Relaxed structures: Y2IrNi

One point defect at a time was put into Y2IrNi: Ni vacancy; Y vacancy; Ir vacancy. The perfect cell has 32 atoms. Its lattice was held, and the atoms relaxed.

Y2IrNi (Fm-3m), relaxed in r2SCAN:
{"group": "Fm-3m", "cell": {"a": 6.794}, "sites": [["Ir", "4b", 0, 0, 0.5], ["Ni", "4a", 0, 0, 0], ["Y", "8c", 0.25, 0.25, 0.25]]}

Y2IrNi (Fm-3m), relaxed in r2SCAN+rVV10:
{"group": "Fm-3m", "cell": {"a": 6.767}, "sites": [["Ir", "4b", 0, 0, 0.5], ["Ni", "4a", 0, 0, 0], ["Y", "8c", 0.25, 0.25, 0.25]]}

A neutral Ni vacancy in Y2IrNi (Fm-3m), 32-atom cell, relaxed in r2SCAN:
{"group": "Fm-3m", "cell": {"a": 13.588}, "sites": [["Ir", "8c", 0.25, 0.25, 0.25], ["Ir", "24e", 0, 0, 0.2509], ["Ni", "4b", 0, 0, 0.5], ["Ni", "24d", 0, 0.25, 0.25], ["Y", "32f", 0.1245, 0.1245, 0.1245], ["Y", "32f", 0.1253, 0.1253, 0.3747]]}

A neutral Ni vacancy in Y2IrNi (Fm-3m), 32-atom cell, relaxed in PBEsol:
{"group": "Fm-3m", "cell": {"a": 13.459}, "sites": [["Ir", "8c", 0.25, 0.25, 0.25], ["Ir", "24e", 0, 0, 0.2512], ["Ni", "4b", 0, 0, 0.5], ["Ni", "24d", 0, 0.25, 0.25], ["Y", "32f", 0.1245, 0.1245, 0.1245], ["Y", "32f", 0.1254, 0.1254, 0.3746]]}

A neutral Ni vacancy in Y2IrNi (Fm-3m), 32-atom cell, relaxed in r2SCAN+rVV10:
{"group": "Fm-3m", "cell": {"a": 13.534}, "sites": [["Ir", "8c", 0.25, 0.25, 0.25], ["Ir", "24e", 0, 0, 0.2511], ["Ni", "4b", 0, 0, 0.5], ["Ni", "24d", 0, 0.25, 0.25], ["Y", "32f", 0.1244, 0.1244, 0.1244], ["Y", "32f", 0.1254, 0.1254, 0.3746]]}

A neutral Y vacancy in Y2IrNi (Fm-3m), 32-atom cell, relaxed in r2SCAN:
{"group": "F-43m", "cell": {"a": 13.588}, "sites": [["Ir", "16e", 0.1246, 0.1246, 0.3754], ["Ir", "16e", 0.1302, 0.1302, 0.8698], ["Ni", "16e", 0.1217, 0.1217, 0.6217], ["Ni", "16e", 0.1323, 0.1323, 0.1323], ["Y", "4b", 0, 0, 0.5], ["Y", "4c", 0.25, 0.25, 0.25], ["Y", "4d", 0.25, 0.25, 0.75], ["Y", "24f", 0, 0, 0.2351], ["Y", "24g", 0.0008, 0.25, 0.75]]}

A neutral Y vacancy in Y2IrNi (Fm-3m), 32-atom cell, relaxed in PBEsol:
{"group": "F-43m", "cell": {"a": 13.459}, "sites": [["Ir", "16e", 0.1246, 0.1246, 0.3754], ["Ir", "16e", 0.1303, 0.1303, 0.8697], ["Ni", "16e", 0.1216, 0.1216, 0.6216], ["Ni", "16e", 0.1326, 0.1326, 0.1326], ["Y", "4b", 0, 0, 0.5], ["Y", "4c", 0.25, 0.25, 0.25], ["Y", "4d", 0.25, 0.25, 0.75], ["Y", "24f", 0, 0, 0.2353], ["Y", "24g", 0.0007, 0.25, 0.75]]}

A neutral Y vacancy in Y2IrNi (Fm-3m), 32-atom cell, relaxed in r2SCAN+rVV10:
{"group": "F-43m", "cell": {"a": 13.534}, "sites": [["Ir", "16e", 0.1246, 0.1246, 0.3754], ["Ir", "16e", 0.13, 0.13, 0.87], ["Ni", "16e", 0.1217, 0.1217, 0.6217], ["Ni", "16e", 0.1319, 0.1319, 0.1319], ["Y", "4b", 0, 0, 0.5], ["Y", "4c", 0.25, 0.25, 0.25], ["Y", "4d", 0.25, 0.25, 0.75], ["Y", "24f", 0, 0, 0.2352], ["Y", "24g", 0.0008, 0.25, 0.75]]}

A neutral Ir vacancy in Y2IrNi (Fm-3m), 32-atom cell, relaxed in r2SCAN:
{"group": "Fm-3m", "cell": {"a": 13.588}, "sites": [["Ir", "4a", 0, 0, 0], ["Ir", "24d", 0, 0.25, 0.25], ["Ni", "8c", 0.25, 0.25, 0.25], ["Ni", "24e", 0, 0, 0.2478], ["Y", "32f", 0.1248, 0.1248, 0.3752], ["Y", "32f", 0.1252, 0.1252, 0.1252]]}

A neutral Ir vacancy in Y2IrNi (Fm-3m), 32-atom cell, relaxed in PBEsol:
{"group": "Fm-3m", "cell": {"a": 13.459}, "sites": [["Ir", "4a", 0, 0, 0], ["Ir", "24d", 0, 0.25, 0.25], ["Ni", "8c", 0.25, 0.25, 0.25], ["Ni", "24e", 0, 0, 0.2474], ["Y", "32f", 0.1248, 0.1248, 0.3752], ["Y", "32f", 0.1253, 0.1253, 0.1253]]}

A neutral Ir vacancy in Y2IrNi (Fm-3m), 32-atom cell, relaxed in r2SCAN+rVV10:
{"group": "Fm-3m", "cell": {"a": 13.534}, "sites": [["Ir", "4a", 0, 0, 0], ["Ir", "24d", 0, 0.25, 0.25], ["Ni", "8c", 0.25, 0.25, 0.25], ["Ni", "24e", 0, 0, 0.2476], ["Y", "32f", 0.1245, 0.1245, 0.3755], ["Y", "32f", 0.1253, 0.1253, 0.1253]]}
